Relaxed structures: TiSn2S6

Biaxial strain was applied to a sheet of TiSn2S6 in its plane. Positive strain is tensile. Only the atoms relaxed in the strained cells.

A sheet of TiSn2S6, +0.75% biaxial strain in its plane, relaxed in PBE (VASP):
9
Lattice="-9.7316 -0.001 0 0.6793 -3.5712 0 0 0 15.9579" pbc="T T F"
S -3.807 -2.574 6.502
S -7.387 -1.405 6.54
S -0.924 -0.176 6.59
Sn -5.955 -2.983 7.978
Ti 0.34 -1.786 7.979
Sn -3.097 -0.589 7.98
S -8.128 -3.396 9.368
S -1.666 -2.167 9.418
S -5.245 -0.998 9.456

A sheet of TiSn2S6, +1.5% biaxial strain in its plane, relaxed in PBE (VASP):
9
Lattice="-9.804 -0.001 0 0.6844 -3.5977 0 0 0 15.9579" pbc="T T F"
S -3.836 -2.594 6.511
S -7.44 -1.415 6.553
S -0.931 -0.177 6.602
Sn -5.998 -3.005 7.98
Ti 0.342 -1.799 7.979
Sn -3.121 -0.594 7.977
S -8.188 -3.422 9.356
S -1.679 -2.183 9.405
S -5.283 -1.005 9.447

A sheet of TiSn2S6, +2.25% biaxial strain in its plane, relaxed in PBE (VASP):
9
Lattice="-9.8764 -0.0011 0 0.6895 -3.6243 0 0 0 15.9579" pbc="T T F"
S -3.866 -2.613 6.519
S -7.494 -1.426 6.567
S -0.938 -0.178 6.613
Sn -6.042 -3.027 7.984
Ti 0.345 -1.812 7.979
Sn -3.145 -0.598 7.974
S -8.249 -3.447 9.344
S -1.693 -2.2 9.391
S -5.321 -1.012 9.439
